Relaxed structures: In2GaAlSe6

Sheets with different numbers of (100) layers were taken from layered In2GaAlSe6, stacked as in the bulk. Indices refer to the conventional cell of the ordered crystal (Cm). Each sheet stands free in vacuum, and its atoms and in-plane lattice relaxed.

In2GaAlSe6 (Cm), relaxed in PBE+D3(BJ) (VASP):
{"group": "Cm", "cell": {"a": 13.987, "b": 3.834, "c": 12.068, "beta": 124.5}, "sites": [["Al", "2a", 0.3484, 0, 0.6103], ["Ga", "2a", 0.1468, 0.5, 0.3902], ["In", "2a", 0.1248, 0, 0.8893], ["In", "2a", 0.3754, 0.5, 0.1064], ["Se", "2a", 0.0376, 0.5, 0.1543], ["Se", "2a", 0.1388, 0, 0.5155], ["Se", "2a", 0.2326, 0.5, 0.8375], ["Se", "2a", 0.2683, 0, 0.1583], ["Se", "2a", 0.3621, 0.5, 0.4932], ["Se", "2a", 0.4651, 0, 0.845]]}

A sheet of In2GaAlSe6 (Cm), 1 layer, relaxed in PBE+D3(BJ) (VASP):
10
Lattice="3.8206 0 0 0 11.5119 0 0 0 16.422" pbc="T T F"
Se 1.91 10.529 6.311
Se 0 2.845 6.714
Se 1.91 6.546 6.934
In 0 0.405 7.768
Al 1.91 8.818 7.91
Ga 0 6.327 8.514
In 1.91 3.186 8.626
Se 0 8.656 9.458
Se 1.91 0.757 9.691
Se 0 4.582 10.096

A sheet of In2GaAlSe6 (Cm), 2 layers, relaxed in PBE+D3(BJ) (VASP):
20
Lattice="3.8216 0 0 0 11.7147 0 0 0 22.5546" pbc="T T F"
Se 1.911 10.753 6.473
Se 0 2.806 6.784
Se 1.911 6.756 6.915
In 0 0.409 7.935
Al 1.911 8.98 7.999
Ga 0 6.476 8.477
In 1.911 3.241 8.669
Se 0 8.758 9.536
Se 1.911 0.837 9.841
Se 0 4.723 10.04
Se 0 2.654 12.521
Se 1.911 6.51 12.719
Se 0 10.387 12.954
In 1.911 4.105 13.901
Al 0 0.886 14.044
Ga 1.911 10.104 14.523
In 0 6.932 14.609
Se 1.911 0.679 15.575
Se 0 4.555 15.791
Se 1.911 8.331 16.069
